Crystal record: Li3Fe2SnO6 (P-1)

The starting structure is Materials Project mp-773162.

Method
VASP relaxed the atoms and the lattice in PBE+U, with PBE PAW potentials (Li_sv, O, Fe_pv, Sn_d), a 520 eV cutoff, Gaussian smearing of 0.05 eV, U = 5.3 eV on Fe d and 4×4×4 k-points along the computed cell's own vectors. r2SCAN was run once at that geometry, with no U, from the same starting spins. The spins are collinear and spin–orbit coupling is left out, so no moment has an orbital part. An atom's moment is the part within a sphere round it, so the atoms' moments needn't add up to the cell's. In a test, such moments on V to Ni lay typically 0.2 to 0.4 μB from measured ordered moments. In a test, a search of spin orders like the one below ended with antiparallel spins for three in four known antiferromagnets, and with parallel ones for seven in eight ferromagnets.

Computing times, on virtual CPUs of a shared server
Method | k-points | Work | Runs | Total CPU time
PBE+U (VASP) | 4×4×4 | 1 cell of 24 atoms, relaxed | 15 | 7.2 h
r2SCAN (VASP) | 4×4×4 | 1 cell of 24 atoms, fixed geometry | 1 | 1.7 h
A total includes any relaxation, mostly from another method's geometry, and further runs for band edges, spin states, other properties or references, whose cells and meshes can differ.

A machine-learned potential finds that the relaxed structure, once disturbed, distorts and gains about 10 meV per atom or more. The PBE+U formation energy is against the pure elements, each relaxed by the same method but with no U on Fe. It includes the fitted corrections of Wang et al. (2021) that the Materials Project uses: −0.687 eV for each O and −2.256 eV for each Fe. In a test on known compounds, such values lay typically 0.05 eV per atom from measured enthalpies, and over 0.18 in one case of ten. It doesn't show whether the crystal is stable against other compounds.

Structure
The crystal is triclinic (P-1). Its 24-atom cell in extended XYZ format, in Å:
24
Lattice="1.4085 -0.0009 -5.9656 0.0275 -6.1574 0.0054 -6.5715 1.5689 0.0427" pbc="T T T"
Li 0 0 0
Li -3.334 -3.125 -3.931
Li -1.787 -4.544 -1.983
Li 0.014 -3.079 0.003
Li -3.348 -0.046 -3.934
Li -1.801 -1.465 -1.986
O -3.85 -4.595 -2.348
O -2.052 -3.152 -0.428
O -1.271 -3.073 -3.566
O 1.048 -4.618 -4.386
O -6.17 -3.05 -1.529
O -3.069 -4.516 -5.487
O -3.864 -1.516 -2.351
O -2.066 -0.073 -0.43
O -1.285 0.005 -3.569
O 1.034 -1.539 -4.389
O -6.183 0.028 -1.531
O -3.083 -1.438 -5.49
Fe -4.051 -2.974 -0.83
Fe -1.071 -4.694 -5.085
Fe -4.065 0.104 -0.833
Fe -1.084 -1.615 -5.087
Sn 0.704 0 -2.983
Sn 0.718 -3.079 -2.98

Spin moments in μB, in the same order of atoms:
PBE+U: 0.00 0.00 0.00 0.00 0.00 0.00 −0.01 0.10 0.01 −0.03 0.03 −0.10 0.01 −0.10 −0.01 0.03 −0.03 0.10 4.02 −4.02 −4.02 4.02 0.00 0.00
r2SCAN: 0.00 0.00 0.00 0.00 0.00 0.00 −0.02 0.10 0.02 −0.05 0.05 −0.10 0.02 −0.10 −0.02 0.05 −0.05 0.10 3.86 −3.86 −3.86 3.86 0.00 0.00

Results
Net spin moment of the 24-atom cell: PBE+U gives 0.00 μB, r2SCAN gives 0.00 μB
Formation energy: PBE+U gives −1.976 eV/atom
Volume: PBE+U gives 10.03 Å³ per atom

In PBE+U the state given has antiparallel spins that cancel, and a gap at the computed k-points. Its spins started with sizes of 5 μB on Fe. The cell was doubled to hold this order. The crystal was first relaxed from a start with parallel spins, and two other patterns of signs were then tried at that geometry. The lower lay 64 meV per atom of Fe below the first state, so it was relaxed in its turn and is the one given. The first had parallel spins, with a net moment of 18.00 μB for this cell. An order that wasn't tried may lie lower. The relaxation kept the symmetry of the atoms and their starting spins. Any distortions of under 0.02 Å were then averaged out. The crystal started in the space group C2/m and ended in P-1. That change may belong to this one state at 0 K, and need not be seen in a sample.